Monoclinic Mg2Ni2Si3 from first principles

The starting structure is a calculated one from the Alexandria database (agm003309529).

r2SCAN: meta-GGA DFT (VASP), gave the structure
HSE06: hybrid DFT (VASP), at the r2SCAN geometry
PBEsol: plane-wave DFT (VASP), relaxed for itself
MACE-MPA-0: machine-learned potential, relaxed for itself

Computing times, on virtual CPUs of a shared Intel Xeon server
Method | k-points | One run
r2SCAN (VASP) | 12×12×7 | 3 min on 12 CPUs
PBEsol (VASP) | 12×12×7 | 2.4 min on 2 CPUs
SCAN (VASP) | 12×12×7 | 10 min on 4 CPUs
HSE06 (VASP) | 10×10×6 | 38 min on 16 CPUs
MACE-MPA-0 | n/a | under 1 s on 1 CPU
One run is the wall time to compute the 7-atom cell from scratch, at fixed geometry with those k-points, plus any analysis of its bands, orbitals and charges, which differs between methods. HSE06 (VASP) takes its exact exchange from every second k-point along each axis.

The properties listed below are for a state with no moment on Ni. HSE06 tends to make a metal's bands too wide and its moments too large, so a GGA is often nearer to measurement. The density of states is a broadened average over interpolated bands, and can be 20% or more from the value at the Fermi level itself.

The crystal is monoclinic (C2/m). Its primitive cell in fractional coordinates:
a, b, c = 4.962, 4.962, 6.288 Å; α, β, γ = 114.68°, 114.68°, 44.65°
Mg 0.3451 0.3451 0.2048
Mg 0.6549 0.6549 0.7952
Si 0 0 0
Si 0.1224 0.1224 0.4499
Si 0.8776 0.8776 0.5501
Ni 0.3719 0.3719 0.781
Ni 0.6281 0.6281 0.219

Method | Formation energy (eV/atom) | Volume per atom (Å³) | Bulk modulus (GPa) | Density of states at E_F (states/eV per atom)
r2SCAN | −0.346 | 13.87 | n/a | 0.28
HSE06 | n/a | n/a | n/a | 0.22
PBEsol | −0.419 | 13.88 | n/a | 0.30
MACE-MPA-0 | −0.333 | 14.16 | 106 | n/a

It has no band gap in r2SCAN, and the states at the Fermi level are mainly Ni d and Si p. It has none in HSE06 either.

At 0 K, MACE-MPA-0 finds no imaginary vibration in a supercell of 56 atoms.